SrCaPtLi (Cm)

SrCaPtLi was derived from Sr2PtZn (R3m) by replacing Zn by Li, then replacing 50% of the Sr by Ca in an ordered pattern.

How was it computed?
Our DFT code relaxed the cell in r2SCAN, with our DFT code's soft PAW datasets, plane waves to 500 eV, Gaussian smearing of 0.1 eV. A copy was also relaxed with the hybrid HSE06 (our DFT code), PBEsol (our DFT code) and the machine-learned potential PET-OMat-S.

Computing times, on virtual CPUs of a shared AMD EPYC server
Method | k-points | One run
r2SCAN (our DFT code) | 5×5×4 | 3.4 min on 1 CPU
r2SCAN (VASP) | 5×5×4 | not given
PBEsol (our DFT code) | 5×5×4 | 1.8 min on 1 CPU
SCAN (VASP) | 5×5×4 | not given
r2SCAN-L (VASP) | 5×5×4 | not given
HSE06 (our DFT code) | 5×5×4 | 2.2 min on 12 CPUs
PET-OMat-S | n/a | under 1 s on 1 CPU
One run is the wall time to compute the 12-atom cell from scratch, at fixed geometry with those k-points, plus any analysis of its bands, orbitals and charges, which differs between methods.

HSE06 tends to make a metal's bands too wide and its moments too large, so a GGA is often nearer to measurement. The density of states is a broadened average over interpolated bands, and can be 20% or more from the value at the Fermi level itself.

Where are the atoms?
The crystal is monoclinic (Cm). Its primitive cell in POSCAR format:
SrCaPtLi
1.0
0.0134 -7.4814 0.0117
-6.4992 3.7523 -0.0235
2.1462 -1.2391 -7.4593
Li Sr Ca Pt
3 3 3 3
Direct
0 0.7539 0.2596
0.3347 0.4173 0.2504
0.6653 0.0826 0.2504
0 0.0007 0.9895
0.3389 0.8395 0.5239
0.6611 0.5006 0.5239
0.3282 0.6687 0.0117
0.6718 0.3406 0.0117
0 0.1687 0.5002
0 0.4187 0.2557
0.3333 0.0842 0.2514
0.6667 0.751 0.2514

What is known of its stability?
At 0 K, PET-OMat-S finds no imaginary vibration at the zone centre.

What does the calculation predict?
Property | r2SCAN | HSE06 | PBEsol | PET-OMat-S
Formation energy (eV/atom) | −0.529 | −0.525 | −0.452 | −0.512
Volume per atom (Å³) | 30.22 | 30.66 | 29.15 | 30.30
Bulk modulus (GPa) | n/a | n/a | n/a | 21
Density of states within 0.4 eV of E_F (states/eV per atom) | 0.54 | 0.48 | 0.56 | n/a

It has no band gap in r2SCAN. It has none in HSE06 either.